Relaxed structures: Ti3InN

In Ti3InN, a fraction x of the N atoms was replaced by O. Every composition used one cell of 10 atoms with 2 of these sites, and the atoms and the lattice relaxed.

Ti3InO (Pm-3m), spin-polarized, relaxed in PBEsol (VASP):
{"group": "Pm-3m", "cell": {"a": 4.154}, "sites": [["In", "1a", 0, 0, 0], ["O", "1b", 0.5, 0.5, 0.5], ["Ti", "3c", 0, 0.5, 0.5]]}
